Relaxed structures: InBi

The crystal structure of InBi was changed from P4/nmm to F-43m, NiAs type, CsCl type or CuPt type. The composition was held, and the atoms and the lattice relaxed within each structure's symmetry.

InBi (P4/nmm), relaxed in LDA (SIESTA):
{"group": "P4/nmm", "origin": 2, "cell": {"a": 4.862, "c": 4.922}, "sites": [["Bi", "2c", 0.25, 0.25, 0.6103], ["In", "2a", 0.25, 0.75, 0]]}

InBi (P63/mmc), relaxed in PBEsol (VASP):
{"group": "P6_3/mmc", "cell": {"a": 4.163, "c": 7.986}, "sites": [["Bi", "2c", "1/3", "2/3", 0.25], ["In", "2a", 0, 0, 0]]}

InBi (P63/mmc), relaxed in LDA (SIESTA):
{"group": "P6_3/mmc", "cell": {"a": 4.172, "c": 7.831}, "sites": [["Bi", "2c", "1/3", "2/3", 0.25], ["In", "2a", 0, 0, 0]]}

InBi (Pm-3m), unstable to distortion according to a learned potential, relaxed in PBEsol (VASP):
{"group": "Pm-3m", "cell": {"a": 3.825}, "sites": [["Bi", "1b", 0.5, 0.5, 0.5], ["In", "1a", 0, 0, 0]]}

InBi (Pm-3m), unstable to distortion according to a learned potential, relaxed in LDA (SIESTA):
{"group": "Pm-3m", "cell": {"a": 3.815}, "sites": [["Bi", "1b", 0.5, 0.5, 0.5], ["In", "1a", 0, 0, 0]]}

InBi (R-3m), unstable to distortion according to a learned potential, relaxed in PBEsol (VASP):
{"group": "R-3m", "cell": {"a": 3.454, "c": 16.498}, "sites": [["Bi", "3b", 0, 0, 0.5], ["In", "3a", 0, 0, 0]]}

InBi (R-3m), unstable to distortion according to a learned potential, relaxed in LDA (SIESTA):
{"group": "R-3m", "cell": {"a": 3.465, "c": 16.299}, "sites": [["Bi", "3b", 0, 0, 0.5], ["In", "3a", 0, 0, 0]]}
